Relaxed structures: AuIn2

In AuIn2, one In atom in 16 was replaced by Be, Gd or Lu. All runs used one cell of 24 atoms, in which the atoms and the lattice relaxed.

AuIn2 (Fm-3m), relaxed in PBEsol:
{"group": "Fm-3m", "cell": {"a": 6.538}, "sites": [["Au", "4a", 0, 0, 0], ["In", "8c", 0.25, 0.25, 0.25]]}

Be substituting for In in AuIn2 (Fm-3m), 1 in 16, relaxed in PBEsol:
{"group": "F-43m", "cell": {"a": 12.953}, "sites": [["Au", "16e", 0.1163, 0.1163, 0.1163], ["Au", "16e", 0.1248, 0.1248, 0.6248], ["Be", "4a", 0, 0, 0], ["In", "4b", 0, 0, 0.5], ["In", "4c", 0.25, 0.25, 0.25], ["In", "4d", 0.25, 0.25, 0.75], ["In", "24f", 0, 0, 0.2477], ["In", "24g", 0.0027, 0.25, 0.25]]}

Be substituting for In in AuIn2 (Fm-3m), 1 in 16, relaxed in r2SCAN:
{"group": "F-43m", "cell": {"a": 13.017}, "sites": [["Au", "16e", 0.1171, 0.1171, 0.1171], ["Au", "16e", 0.1248, 0.1248, 0.6248], ["Be", "4a", 0, 0, 0], ["In", "4b", 0, 0, 0.5], ["In", "4c", 0.25, 0.25, 0.25], ["In", "4d", 0.25, 0.25, 0.75], ["In", "24f", 0, 0, 0.2471], ["In", "24g", 0.0024, 0.25, 0.25]]}

Gd substituting for In in AuIn2 (Fm-3m), 1 in 16, spin-polarized, relaxed in PBEsol:
{"group": "F-43m", "cell": {"a": 13.134}, "sites": [["Au", "16e", 0.1245, 0.1245, 0.6245], ["Au", "16e", 0.1267, 0.1267, 0.1267], ["Gd", "4a", 0, 0, 0], ["In", "4b", 0, 0, 0.5], ["In", "4c", 0.25, 0.25, 0.25], ["In", "4d", 0.25, 0.25, 0.75], ["In", "24f", 0, 0, 0.2526], ["In", "24g", 0.0014, 0.25, 0.75]]}

Gd substituting for In in AuIn2 (Fm-3m), 1 in 16, spin-polarized, relaxed in r2SCAN:
{"group": "F-43m", "cell": {"a": 13.208}, "sites": [["Au", "16e", 0.1246, 0.1246, 0.6246], ["Au", "16e", 0.1268, 0.1268, 0.1268], ["Gd", "4a", 0, 0, 0], ["In", "4b", 0, 0, 0.5], ["In", "4c", 0.25, 0.25, 0.25], ["In", "4d", 0.25, 0.25, 0.75], ["In", "24f", 0, 0, 0.2531], ["In", "24g", 0.0011, 0.25, 0.75]]}

Lu substituting for In in AuIn2 (Fm-3m), 1 in 16, relaxed in PBEsol:
{"group": "F-43m", "cell": {"a": 13.092}, "sites": [["Au", "16e", 0.1244, 0.1244, 0.6244], ["Au", "16e", 0.1246, 0.1246, 0.1246], ["In", "4b", 0, 0, 0.5], ["In", "4c", 0.25, 0.25, 0.25], ["In", "4d", 0.25, 0.25, 0.75], ["In", "24f", 0, 0, 0.2513], ["In", "24g", 0.0004, 0.25, 0.75], ["Lu", "4a", 0, 0, 0]]}

Lu substituting for In in AuIn2 (Fm-3m), 1 in 16, relaxed in r2SCAN:
{"group": "F-43m", "cell": {"a": 13.162}, "sites": [["Au", "16e", 0.1245, 0.1245, 0.1245], ["Au", "16e", 0.1246, 0.1246, 0.6246], ["In", "4b", 0, 0, 0.5], ["In", "4c", 0.25, 0.25, 0.25], ["In", "4d", 0.25, 0.25, 0.75], ["In", "24f", 0, 0, 0.2516], ["In", "24g", 0.0001, 0.25, 0.75], ["Lu", "4a", 0, 0, 0]]}
